Crystal record: Y2CrFeO6 (P21/c)

The starting structure is Materials Project mp-1216153.

Method
VASP relaxed the atoms and the lattice in PBE+U, with PBE PAW potentials (O, Cr_pv, Fe_pv, Y_sv), a 520 eV cutoff, Gaussian smearing of 0.05 eV, U = 3.7 eV on Cr d, U = 5.3 eV on Fe d and 5×4×3 k-points along the computed cell's own vectors. r2SCAN was run once at that geometry, with no U, from the same starting spins. Its potential for Cr has the 3p shell in the core. The spins are collinear and spin–orbit coupling is left out, so no moment has an orbital part. An atom's moment is the part within a sphere round it, so the atoms' moments needn't add up to the cell's. In a test, such moments on V to Ni lay typically 0.2 to 0.4 μB from measured ordered moments. In a test, a search of spin orders like the one below ended with antiparallel spins for three in four known antiferromagnets, and with parallel ones for seven in eight ferromagnets.

Computing times, on virtual CPUs of a shared server
Method | k-points | Work | Runs | Total CPU time
PBE+U (VASP) | 5×4×3 | 1 cell of 20 atoms, relaxed | 6 | 2.2 h
r2SCAN (VASP) | 5×4×3 | 1 cell of 20 atoms, fixed geometry | 1 | 52 min
A total includes any relaxation, mostly from another method's geometry, and further runs for band edges, spin states, other properties or references, whose cells and meshes can differ.

The PBE+U formation energy is against the pure elements, each relaxed by the same method but with no U on Cr or Fe. It includes the fitted corrections of Wang et al. (2021) that the Materials Project uses: −0.687 eV for each O, −1.999 eV for each Cr and −2.256 eV for each Fe. In a test on known compounds, such values lay typically 0.05 eV per atom from measured enthalpies, and over 0.18 in one case of ten. It doesn't show whether the crystal is stable against other compounds.

Structure
The crystal is monoclinic (P21/c). Its 20-atom cell in fractional coordinates:
a, b, c = 5.315, 5.616, 9.335 Å; α, β, γ = 90°, 124.65°, 90°
O 0.1367 0.0429 0.7515
O 0.8633 0.5429 0.7485
O 0.8633 0.9571 0.2485
O 0.1367 0.4571 0.2515
O 0.7473 0.1954 0.9411
O 0.2527 0.6954 0.5589
O 0.2527 0.8046 0.0589
O 0.7473 0.3046 0.4411
O 0.6318 0.8023 0.4407
O 0.3682 0.3023 0.0593
O 0.3682 0.1977 0.5593
O 0.6318 0.6977 0.9407
Cr 0.5 0.5 0.5
Cr 0.5 0 0
Fe 0 0.5 0
Fe 0 0 0.5
Y 0.2689 0.4325 0.7498
Y 0.7311 0.9325 0.7502
Y 0.7311 0.5675 0.2502
Y 0.2689 0.0675 0.2498

Spin moments in μB, in the same order of atoms:
PBE+U: 0.09 0.09 0.09 0.09 0.08 0.08 0.08 0.08 0.09 0.09 0.09 0.09 −2.81 −2.81 4.27 4.27 0.00 0.00 0.00 0.00
r2SCAN: 0.10 0.10 0.10 0.10 0.10 0.10 0.10 0.10 0.10 0.10 0.10 0.10 −2.69 −2.69 4.08 4.08 0.00 0.00 0.00 0.00

Results
Property | Method and value
Net spin moment of the 20-atom cell | PBE+U gives 4.00 μB, r2SCAN gives 4.00 μB
Formation energy | PBE+U gives −3.051 eV/atom
Volume | PBE+U gives 11.46 Å³ per atom

In PBE+U the state given has antiparallel spins that don't cancel, and a gap at the computed k-points. Its spins started with sizes of 4 μB on Cr and 5 μB on Fe. The crystal was first relaxed from a start with parallel spins, and two other patterns of signs were then tried at that geometry. The lower lay 13 meV per atom of Cr or Fe below the first state, so it was relaxed in its turn and is the one given. The first had parallel spins, with a net moment of 16.00 μB for this cell. An order that wasn't tried may lie lower. The relaxation kept the symmetry of the atoms and their starting spins. Any distortions of under 0.02 Å were then averaged out.